Relaxed structures: SbSO

In SbSO, every S atom was replaced by Se or Te. Each began in the structure of SbSO, and the atoms and the lattice relaxed within its symmetry.

SbSO (I4/mmm), relaxed in r2SCAN+D3(BJ)-ATM (our DFT code):
{"group": "I4/mmm", "cell": {"a": 3.812, "c": 14.242}, "sites": [["O", "4d", 0, 0.5, 0.25], ["S", "4e", 0, 0, 0.428], ["Sb", "4e", 0, 0, 0.1635]]}

SbSO (I4/mmm), relaxed in mBEEF (VASP):
{"group": "I4/mmm", "cell": {"a": 3.813, "c": 14.444}, "sites": [["O", "4d", 0, 0.5, 0.25], ["S", "4e", 0, 0, 0.4297], ["Sb", "4e", 0, 0, 0.1646]]}

SbSeO (I4/mmm), unstable to distortion according to a learned potential, relaxed in r2SCAN+D3(BJ)-ATM (our DFT code):
{"group": "I4/mmm", "cell": {"a": 3.866, "c": 15.239}, "sites": [["O", "4d", 0, 0.5, 0.25], ["Sb", "4e", 0, 0, 0.1699], ["Se", "4e", 0, 0, 0.4233]]}

SbSeO (I4/mmm), unstable to distortion according to a learned potential, relaxed in LDA (SIESTA):
{"group": "I4/mmm", "cell": {"a": 3.881, "c": 15.064}, "sites": [["O", "4d", 0, 0.5, 0.25], ["Sb", "4e", 0, 0, 0.1681], ["Se", "4e", 0, 0, 0.4204]]}

SbTeO (I4/mmm), unstable to distortion according to a learned potential, relaxed in r2SCAN+D3(BJ)-ATM (our DFT code):
{"group": "I4/mmm", "cell": {"a": 3.952, "c": 16.816}, "sites": [["O", "4d", 0, 0.5, 0.25], ["Sb", "4e", 0, 0, 0.1792], ["Te", "4e", 0, 0, 0.4188]]}

SbTeO (I4/mmm), unstable to distortion according to a learned potential, relaxed in mBEEF (VASP):
{"group": "I4/mmm", "cell": {"a": 3.95, "c": 16.849}, "sites": [["O", "4d", 0, 0.5, 0.25], ["Sb", "4e", 0, 0, 0.1788], ["Te", "4e", 0, 0, 0.4191]]}

SbTeO (I4/mmm), unstable to distortion according to a learned potential, relaxed in HSE06 (our DFT code):
{"group": "I4/mmm", "cell": {"a": 3.956, "c": 16.752}, "sites": [["O", "4d", 0, 0.5, 0.25], ["Sb", "4e", 0, 0, 0.1795], ["Te", "4e", 0, 0, 0.4189]]}

SbSeO (I4/mmm), held on the lattice of SbSO, relaxed in r2SCAN (our DFT code):
{"group": "I4/mmm", "cell": {"a": 3.825, "c": 14.335}, "sites": [["O", "4d", 0, 0.5, 0.25], ["Sb", "4e", 0, 0, 0.1657], ["Se", "4e", 0, 0, 0.4203]]}

SbSeO (I4/mmm), held on the lattice of SbSO, relaxed in PBEsol (our DFT code):
{"group": "I4/mmm", "cell": {"a": 3.808, "c": 14.168}, "sites": [["O", "4d", 0, 0.5, 0.25], ["Sb", "4e", 0, 0, 0.1643], ["Se", "4e", 0, 0, 0.419]]}

SbSeO (I4/mmm), held on the lattice of SbSO, relaxed in r2SCAN+D3(BJ)-ATM (our DFT code):
{"group": "I4/mmm", "cell": {"a": 3.812, "c": 14.242}, "sites": [["O", "4d", 0, 0.5, 0.25], ["Sb", "4e", 0, 0, 0.1651], ["Se", "4e", 0, 0, 0.42]]}

SbSeO (I4/mmm), held on the lattice of SbSO, relaxed in mBEEF (VASP):
{"group": "I4/mmm", "cell": {"a": 3.812, "c": 14.446}, "sites": [["O", "4d", 0, 0.5, 0.25], ["Sb", "4e", 0, 0, 0.1662], ["Se", "4e", 0, 0, 0.4211]]}

SbSeO (I4/mmm), held on the lattice of SbSO, relaxed in HSE06 (our DFT code):
{"group": "I4/mmm", "cell": {"a": 3.808, "c": 14.341}, "sites": [["O", "4d", 0, 0.5, 0.25], ["Sb", "4e", 0, 0, 0.1662], ["Se", "4e", 0, 0, 0.4206]]}
